Tetragonal Rh2ZnB2 from first principles

This crystal was built from Rh2GaB2 (I4/mmm) by replacing Ga by Zn.

Structure relaxed by r2SCAN in our DFT code. Relaxed separately: the hybrid HSE06 (our DFT code).

Computing times, on virtual CPUs of a shared AMD EPYC server
Method | k-points | One run
r2SCAN (our DFT code) | 13×13×13 | 46 s on 1 CPU
r2SCAN-L (VASP) | 13×13×13 | not given
HSE06 (our DFT code) | 11×11×11 | 29 s on 8 CPUs
HISS+SOC (our DFT code) | 11×11×11 | 85 s on 16 CPUs
PBEsol+DMFT (w2dynamics) | 16×16×16 | not given
One run is the wall time to compute the 5-atom cell from scratch, at fixed geometry with those k-points, plus any analysis of its bands, orbitals and charges, which differs between methods. DMFT's k-points and times are for primitive cells, which can have fewer atoms, and one run covers its bands and all the iterations of its loop.

The plasma energy is the unscreened one, from the bands' slopes on the Fermi surface, which was sampled on a fine grid of its own, and not on the k-mesh. It is not the plasmon's energy, which is shifted by transitions between bands. Among metals that have been measured, Drude fits to optical data mostly come within 10% of such values for simple and noble metals. They are up to about 40% lower for transition metals and their compounds, and lower still for strongly correlated ones. The mean over directions is a root mean square, and can be far from the value in any one direction: here the values in the basal plane and along c differ by a factor of up to 2.0. The resistivity is only the part that phonons cause in a perfect, ordered crystal, by the Boltzmann equation with harmonic phonons and no thermal expansion. In tests, half of 74 compounds measured 1.1 to 2 times r2SCAN's value, or 1.2 to 2.1 times PBEsol's, in part from their defects. A quarter measured more, carbides often several times as much, and a few about a third less than was computed. The mean over directions is the inverse of the mean conductivity, and is near a polycrystal's value. HSE06 tends to make a metal's bands too wide and its moments too large, so a GGA is often nearer to measurement.

Method | Formation energy (eV/atom) | Volume per atom (Å³) | Resistivity from phonons at 300 K (mean over directions), in μΩ cm | Drude plasma energy (mean over directions), in eV
r2SCAN | −0.358 | 10.86 | 11.6 | 3.57
HSE06 | −0.468 | 10.81 | n/a | n/a

It has no band gap in r2SCAN, and the states at the Fermi level are mainly Rh d. It has none in HSE06 or HISS+SOC either. Dynamical mean-field theory (PBEsol+DMFT in w2dynamics; U = 4.5 eV and J = 0.67 eV on Rh d) describes the paramagnet at 600 K. Such results depend on U and J. The paramagnet is a Fermi liquid. It has a mass enhancement of 1.1 and no large unscreened d moment.

At 0 K, r2SCAN finds no imaginary vibration in a supercell of 320 atoms.

The crystal is tetragonal (I4/mmm). Its primitive cell in POSCAR format:
Rh2ZnB2
1.0
0 -2.932 0
-2.932 0 0
1.466 -1.466 -6.3171
B Zn Rh
2 1 2
Direct
0.75 0.75 0.5
0.25 0.25 0.5
0 0 0
0.3728 0.6272 0.2543
0.6272 0.3728 0.7457